Orthorhombic AgRu2Al3In from first principles

This crystal was derived from AgCu2Al4 (I4mm; itself made from Al by substitution) by replacing 25% of the Al by In in an ordered pattern, then replacing Cu by Ru.

Structure relaxed by r2SCAN in a DFT program. Relaxed separately: the hybrid HSE06 and PBEsol.

Computing times, on virtual CPUs of a shared AMD EPYC server
Method | k-points | One run
r2SCAN | 9×8×8 | 2.3 min on 2 CPUs
PBEsol | 9×8×8 | 3.1 min on 1 CPU
r2SCAN (second run) | 9×8×8 | 3.2 min on 6 CPUs
HSE06 | 9×8×8 | 1.7 min on 16 CPUs
One run is the wall time to compute the 14-atom cell from scratch, at fixed geometry with those k-points, plus any analysis of its bands, orbitals and charges, which differs between methods.

The cell's proportions changed by 57% as it relaxed. HSE06 tends to make a metal's bands too wide and its moments too large, so a GGA is often nearer to measurement. The density of states is a broadened average over interpolated bands, and can be 20% or more from the value at the Fermi level itself.

The crystal is orthorhombic (Amm2). Its primitive cell in extended XYZ format, in Å:
14
Lattice="-3.2772 3.2772 0 -3.2745 -3.2745 0 1.6372 1.6372 10.088" pbc="T T T"
Al -1.637 -1.637 9.87
Al -1.639 1.639 9.871
Al -1.639 1.639 7.245
Al -1.637 -1.637 7.246
Al -3.276 0.001 5.644
Al -1.637 -1.637 1.455
In 0 0 5.793
In -1.639 1.639 1.429
Ru 0 0 8.693
Ru -3.276 0.001 8.593
Ru -1.639 1.639 4.598
Ru -1.637 -1.637 4.571
Ag 0 0 2.842
Ag -3.276 0.001 2.853

At 0 K, the machine-learned potential PET-OMAD-S finds no imaginary vibration in a supercell of 56 atoms.

Property | Method and value
Formation energy (eV/atom) | r2SCAN gives −0.222, HSE06 gives −0.298, PBEsol gives −0.190
Volume per atom (Å³) | r2SCAN gives 15.47, HSE06 gives 15.44, PBEsol gives 15.30
Density of states within 0.4 eV of E_F (states/eV per atom) | r2SCAN gives 0.37, HSE06 gives 0.21, PBEsol gives 0.42

It has no band gap in r2SCAN, and the states at the Fermi level are mainly Ru d and Al p. It has none in HSE06 either.